ScTaCoZn (P4mm)

ScTaCoZn was built from ScZrCoZn (P4mm) by replacing Zr by Ta.

Method
The geometry is from r2SCAN (VASP, 450 eV cutoff) under symmetry constraints. Values from PBEsol (VASP) and the machine-learned potential MACE-MPA-0 follow a separate relaxation.

Computing times, on virtual CPUs of a shared Intel Xeon server
Method | k-points | One run
r2SCAN (VASP) | 12×12×6 | not given
r2SCAN (GPAW) | 12×12×6 | 6.3 min on 8 CPUs
PBEsol (VASP) | 12×12×6 | not given
MS1 (VASP) | 12×12×6 | not given
MACE-MPA-0 | n/a | under 1 s on 1 CPU
PBEsol+DMFT (w2dynamics) | 18×18×8 | not given
One run is the wall time to compute the 4-atom cell from scratch, at fixed geometry with those k-points, plus any analysis of its bands, orbitals and charges, which differs between methods. DMFT's k-points and times are for primitive cells, which can have fewer atoms, and one run covers its bands and all the iterations of its loop.

The properties listed below are for a state with no moment on Co. The Fermi velocity is from interpolated bands, which at times puts it 10 to 20% too low. The density of states is a broadened average over interpolated bands, and can be 20% or more from the value at the Fermi level itself.

Structure
The crystal is tetragonal (P4mm). Its primitive cell in extended XYZ format, in Å:
4
Lattice="3.1265 0 0 0 3.1265 0 0 0 6.4828" pbc="T T T"
Sc 0 0 6.462
Co 1.563 1.563 1.726
Zn 1.563 1.563 4.646
Ta 0 0 3.018

Properties
Property | r2SCAN | PBEsol | MACE-MPA-0
Formation energy (eV/atom) | −0.138 | −0.197 | −0.172
Volume per atom (Å³) | 15.84 | 15.48 | 15.79
Bulk modulus (GPa) | n/a | n/a | 109
Density of states at E_F (states/eV per atom) | 0.71 | 0.74 | n/a
Mean Fermi velocity (10⁵ m/s) | 2.6 | 2.6 | n/a

It has no band gap in r2SCAN, and the states at the Fermi level are mainly Co d and Ta d. Dynamical mean-field theory (PBEsol+DMFT in w2dynamics; U = 7.3 eV and J = 0.88 eV on Co d) describes the paramagnet at 600 K. Such results depend on U and J. The paramagnet is a Fermi liquid. It has a mass enhancement of 1.3 and no large unscreened d moment.

Stability
At 0 K, MACE-MPA-0 finds it unstable, with imaginary vibration in a supercell of 16 atoms (down to 72i cm⁻¹).